Relaxed structures: TiSiC2

In TiSiC2, every Ti atom was replaced by Ge, Nb or Mo. Each began in the structure of TiSiC2, and the atoms and the lattice relaxed within its symmetry.

TiSiC2 (R3m), relaxed in LDA (Quantum ESPRESSO):
{"group": "R3m", "cell": {"a": 3.145, "c": 15.874}, "sites": [["C", "3a", 0, 0, 0.0055], ["C", "3a", 0, 0, 0.4937], ["Si", "3a", 0, 0, 0.3747], ["Ti", "3a", 0, 0, 0.8762]]}

GeSiC2 (R3m), relaxed in r2SCAN (VASP):
{"group": "R3m", "cell": {"a": 3.156, "c": 15.47}, "sites": [["C", "3a", 0, 0, 0.0034], ["C", "3a", 0, 0, 0.4965], ["Ge", "3a", 0, 0, 0.8746], ["Si", "3a", 0, 0, 0.3754]]}

GeSiC2 (R3m), relaxed in LDA (Quantum ESPRESSO):
{"group": "R3m", "cell": {"a": 3.133, "c": 15.352}, "sites": [["C", "3a", 0, 0, 0.5033], ["C", "3a", 0, 0, 0.9967], ["Ge", "3a", 0, 0, 0.1253], ["Si", "3a", 0, 0, 0.6247]]}

NbSiC2 (R3m), relaxed in LDA (Quantum ESPRESSO):
{"group": "R3m", "cell": {"a": 3.163, "c": 16.503}, "sites": [["C", "3a", 0, 0, 0.0082], ["C", "3a", 0, 0, 0.4903], ["Nb", "3a", 0, 0, 0.8779], ["Si", "3a", 0, 0, 0.3736]]}

MoSiC2 (R3m), relaxed in r2SCAN (VASP):
{"group": "R3m", "cell": {"a": 3.106, "c": 16.685}, "sites": [["C", "3a", 0, 0, 0.0076], ["C", "3a", 0, 0, 0.4903], ["Mo", "3a", 0, 0, 0.8789], ["Si", "3a", 0, 0, 0.3732]]}

MoSiC2 (R3m), relaxed in LDA (Quantum ESPRESSO):
{"group": "R3m", "cell": {"a": 3.07, "c": 16.548}, "sites": [["C", "3a", 0, 0, 0.5099], ["C", "3a", 0, 0, 0.9931], ["Mo", "3a", 0, 0, 0.1205], ["Si", "3a", 0, 0, 0.6266]]}

GeSiC2 (R3m), held on the lattice of TiSiC2, relaxed in r2SCAN (VASP):
{"group": "R3m", "cell": {"a": 3.184, "c": 16.03}, "sites": [["C", "3a", 0, 0, 0.0034], ["C", "3a", 0, 0, 0.4961], ["Ge", "3a", 0, 0, 0.8747], ["Si", "3a", 0, 0, 0.3758]]}

GeSiC2 (R3m), held on the lattice of TiSiC2, relaxed in PBEsol (VASP):
{"group": "R3m", "cell": {"a": 3.17, "c": 15.992}, "sites": [["C", "3a", 0, 0, 0.0031], ["C", "3a", 0, 0, 0.4962], ["Ge", "3a", 0, 0, 0.8749], ["Si", "3a", 0, 0, 0.3758]]}

GeSiC2 (R3m), held on the lattice of TiSiC2, relaxed in LDA (Quantum ESPRESSO):
{"group": "R3m", "cell": {"a": 3.146, "c": 15.873}, "sites": [["C", "3a", 0, 0, 0.003], ["C", "3a", 0, 0, 0.4962], ["Ge", "3a", 0, 0, 0.8749], ["Si", "3a", 0, 0, 0.3758]]}
